Relaxed structures: ZrMoS4

In ZrMoS4, one Zr atom in 4 was replaced by Lu or Hf. All runs used one cell of 24 atoms, in which the atoms and the lattice relaxed.

Lu substituting for Zr in ZrMoS4 (Pmmn), 1 in 4, relaxed in PBE+D3(BJ) (VASP):
{"group": "Amm2", "cell": {"a": 11.642, "b": 6.68, "c": 11.826}, "sites": [["Lu", "2b", 0.5, 0, 0.041], ["Mo", "2a", 0, 0, 0.2065], ["Mo", "2a", 0, 0, 0.7067], ["Mo", "4e", 0.5, 0.2404, 0.2937], ["S", "4c", 0.1356, 0, 0.5499], ["S", "4c", 0.1358, 0, 0.049], ["S", "4c", 0.3664, 0, 0.2207], ["S", "4c", 0.3717, 0, 0.7208], ["S", "8f", 0.1301, 0.2498, 0.2813], ["S", "8f", 0.3627, 0.2438, 0.4482], ["Zr", "2b", 0.5, 0, 0.5377], ["Zr", "4d", 0, 0.2499, 0.461]]}

Hf substituting for Zr in ZrMoS4 (Pmmn), 1 in 4, relaxed in PBE+D3(BJ) (VASP):
{"group": "Amm2", "cell": {"a": 11.765, "b": 6.625, "c": 11.705}, "sites": [["Hf", "2b", 0.5, 0, 0.038], ["Mo", "2a", 0, 0, 0.208], ["Mo", "2a", 0, 0, 0.7079], ["Mo", "4e", 0.5, 0.2494, 0.7912], ["S", "4c", 0.1356, 0, 0.0503], ["S", "4c", 0.1357, 0, 0.5502], ["S", "4c", 0.3699, 0, 0.7167], ["S", "4c", 0.3704, 0, 0.2157], ["S", "8f", 0.1297, 0.2499, 0.7832], ["S", "8f", 0.3654, 0.2479, 0.9503], ["Zr", "2b", 0.5, 0, 0.5379], ["Zr", "4d", 0, 0.2499, 0.4629]]}
